Relaxed structures: AlB2N2P

Films of AlB2N2P with (100) faces were cut to different thicknesses. Each has the bulk's composition, and bare surfaces. Indices refer to the conventional cell of the ordered crystal (Imm2). The in-plane lattice was held at the bulk's, and all atoms relaxed.

The (100) surface of AlB2N2P (Imm2), 4.0 Å film, relaxed in PBEsol (VASP):
18
Lattice="13.9009 0 0 0 2.928 0 0 0 15.6616" pbc="T T F"
P 1.509 0 5.992
N 5.377 0 6.534
N 10.8 0 6.543
Al 6.386 1.464 6.453
B 2.424 1.464 6.8
B 11.402 1.464 6.776
B 4.53 0 7.831
B 9.9 0 7.831
Al 13.806 0 7.831
N 3.534 1.464 7.831
P 8.451 1.464 7.831
N 12.569 1.464 7.831
B 2.424 1.464 8.862
B 11.402 1.464 8.885
N 5.377 0 9.127
N 10.8 0 9.119
Al 6.386 1.464 9.208
P 1.509 0 9.67

The (100) surface of AlB2N2P (Imm2), 5.3 Å film, relaxed in PBEsol (VASP):
24
Lattice="13.9009 0 0 0 2.928 0 0 0 16.9924" pbc="T T F"
P 1.658 0 6.149
Al 6.326 1.464 6.435
N 10.776 0 6.484
N 5.357 0 6.681
B 11.383 1.464 6.72
B 2.482 1.464 6.97
P 8.398 1.464 7.412
B 9.662 0 7.533
Al 13.727 0 7.657
N 12.512 1.464 7.686
B 4.503 0 7.892
N 3.57 1.464 7.99
N 10.52 0 9.003
B 11.453 1.464 9.1
N 5.561 0 9.306
Al 6.777 1.464 9.335
B 2.712 1.464 9.46
P 1.448 0 9.58
B 9.433 0 10.022
B 4.433 0 10.272
N 12.308 1.464 10.312
N 3.826 1.464 10.508
Al 13.277 0 10.558
P 8.609 1.464 10.843

The (100) surface of AlB2N2P (Imm2), 6.7 Å film, relaxed in PBEsol (VASP):
30
Lattice="13.9009 0 0 0 2.928 0 0 0 18.3232" pbc="T T F"
P 1.65 0 5.942
Al 6.418 1.464 6.346
N 5.447 0 6.613
N 10.739 0 6.611
B 2.466 1.464 6.773
B 11.313 1.464 6.84
Al 13.704 0 7.52
P 8.421 1.464 7.548
B 4.512 0 7.808
B 9.688 0 7.768
N 3.562 1.464 7.827
N 12.481 1.464 7.801
P 1.408 0 9.162
N 5.336 0 9.162
N 10.557 0 9.162
B 2.694 1.464 9.162
Al 6.571 1.464 9.162
B 11.574 1.464 9.162
B 4.512 0 10.515
N 3.562 1.464 10.496
N 12.481 1.464 10.522
B 9.688 0 10.555
Al 13.704 0 10.803
P 8.421 1.464 10.775
B 11.313 1.464 11.483
B 2.466 1.464 11.551
N 5.447 0 11.71
N 10.739 0 11.712
Al 6.418 1.464 11.978
P 1.65 0 12.381

The (100) surface of AlB2N2P (Imm2), 8.0 Å film, relaxed in PBEsol (VASP):
36
Lattice="13.9009 0 0 0 2.928 0 0 0 19.654" pbc="T T F"
P 1.695 0 6.007
Al 6.367 1.464 6.25
N 10.78 0 6.534
N 5.43 0 6.727
B 11.367 1.464 6.768
B 2.473 1.464 6.865
P 8.409 1.464 7.398
Al 13.75 0 7.537
B 9.689 0 7.636
N 12.515 1.464 7.741
B 4.473 0 7.895
N 3.549 1.464 7.937
N 10.547 0 9.046
Al 6.535 1.464 8.977
B 11.514 1.464 9.086
N 5.355 0 9.249
P 1.441 0 9.274
B 2.696 1.464 9.308
B 9.646 0 10.346
P 8.391 1.464 10.38
N 12.305 1.464 10.405
B 4.564 0 10.568
N 3.597 1.464 10.608
Al 13.486 0 10.677
N 10.499 0 11.717
B 11.424 1.464 11.759
N 5.565 0 11.913
B 2.738 1.464 12.018
Al 6.799 1.464 12.117
P 1.458 0 12.256
B 9.423 0 12.789
B 4.417 0 12.886
N 12.38 1.464 12.927
N 3.829 1.464 13.12
Al 13.318 0 13.404
P 8.645 1.464 13.647
